Relaxed structures: NbAu2

In NbAu2, one Nb atom in 9 was replaced by V, Zr or Hf. All runs used one cell of 27 atoms, in which the atoms and the lattice relaxed.

NbAu2 (P6/mmm), relaxed in r2SCAN+D3(BJ):
{"group": "P6/mmm", "cell": {"a": 4.637, "c": 2.73}, "sites": [["Au", "2d", "1/3", "2/3", 0.5], ["Nb", "1a", 0, 0, 0]]}

V substituting for Nb in NbAu2 (P6/mmm), 1 in 9, spin-polarized, relaxed in r2SCAN:
{"group": "P6/mmm", "cell": {"a": 8.068, "c": 8.226}, "sites": [["Au", "6k", 0, 0.3336, 0.5], ["Au", "12n", 0, 0.3328, 0.1664], ["Nb", "2c", "1/3", "2/3", 0], ["Nb", "2e", 0, 0, 0.3396], ["Nb", "4h", "1/3", "2/3", 0.3327], ["V", "1a", 0, 0, 0]]}

V substituting for Nb in NbAu2 (P6/mmm), 1 in 9, spin-polarized, relaxed in PBEsol:
{"group": "P6/mmm", "cell": {"a": 7.997, "c": 8.156}, "sites": [["Au", "6k", 0, 0.3332, 0.5], ["Au", "12n", 0, 0.3327, 0.1661], ["Nb", "2c", "1/3", "2/3", 0], ["Nb", "2e", 0, 0, 0.3295], ["Nb", "4h", "1/3", "2/3", 0.3339], ["V", "1a", 0, 0, 0]]}

V substituting for Nb in NbAu2 (P6/mmm), 1 in 9, spin-polarized, relaxed in r2SCAN+D3(BJ):
{"group": "P6/mmm", "cell": {"a": 8.025, "c": 8.181}, "sites": [["Au", "6k", 0, 0.3336, 0.5], ["Au", "12n", 0, 0.3328, 0.1663], ["Nb", "2c", "1/3", "2/3", 0], ["Nb", "2e", 0, 0, 0.3387], ["Nb", "4h", "1/3", "2/3", 0.3329], ["V", "1a", 0, 0, 0]]}

Zr substituting for Nb in NbAu2 (P6/mmm), 1 in 9, relaxed in r2SCAN:
{"group": "P6/mmm", "cell": {"a": 8.09, "c": 8.256}, "sites": [["Au", "6k", 0, 0.3339, 0.5], ["Au", "12n", 0, 0.3339, 0.1675], ["Nb", "2c", "1/3", "2/3", 0], ["Nb", "2e", 0, 0, 0.3438], ["Nb", "4h", "1/3", "2/3", 0.331], ["Zr", "1a", 0, 0, 0]]}

Zr substituting for Nb in NbAu2 (P6/mmm), 1 in 9, relaxed in PBEsol:
{"group": "P6/mmm", "cell": {"a": 8.02, "c": 8.208}, "sites": [["Au", "6k", 0, 0.3338, 0.5], ["Au", "12n", 0, 0.334, 0.1674], ["Nb", "2c", "1/3", "2/3", 0], ["Nb", "2e", 0, 0, 0.3419], ["Nb", "4h", "1/3", "2/3", 0.3315], ["Zr", "1a", 0, 0, 0]]}

Zr substituting for Nb in NbAu2 (P6/mmm), 1 in 9, relaxed in r2SCAN+D3(BJ):
{"group": "P6/mmm", "cell": {"a": 8.047, "c": 8.211}, "sites": [["Au", "6k", 0, 0.3339, 0.5], ["Au", "12n", 0, 0.3339, 0.1675], ["Nb", "2c", "1/3", "2/3", 0], ["Nb", "2e", 0, 0, 0.3429], ["Nb", "4h", "1/3", "2/3", 0.3313], ["Zr", "1a", 0, 0, 0]]}

Hf substituting for Nb in NbAu2 (P6/mmm), 1 in 9, relaxed in r2SCAN:
{"group": "P6/mmm", "cell": {"a": 8.084, "c": 8.259}, "sites": [["Au", "6k", 0, 0.3339, 0.5], ["Au", "12n", 0, 0.3336, 0.1672], ["Hf", "1a", 0, 0, 0], ["Nb", "2c", "1/3", "2/3", 0], ["Nb", "2e", 0, 0, 0.3451], ["Nb", "4h", "1/3", "2/3", 0.3308]]}

Hf substituting for Nb in NbAu2 (P6/mmm), 1 in 9, relaxed in PBEsol:
{"group": "P6/mmm", "cell": {"a": 8.016, "c": 8.21}, "sites": [["Au", "6k", 0, 0.3338, 0.5], ["Au", "12n", 0, 0.3338, 0.1672], ["Hf", "1a", 0, 0, 0], ["Nb", "2c", "1/3", "2/3", 0], ["Nb", "2e", 0, 0, 0.3432], ["Nb", "4h", "1/3", "2/3", 0.3313]]}

Hf substituting for Nb in NbAu2 (P6/mmm), 1 in 9, relaxed in r2SCAN+D3(BJ):
{"group": "P6/mmm", "cell": {"a": 8.041, "c": 8.214}, "sites": [["Au", "6k", 0, 0.3339, 0.5], ["Au", "12n", 0, 0.3336, 0.1672], ["Hf", "1a", 0, 0, 0], ["Nb", "2c", "1/3", "2/3", 0], ["Nb", "2e", 0, 0, 0.3443], ["Nb", "4h", "1/3", "2/3", 0.331]]}
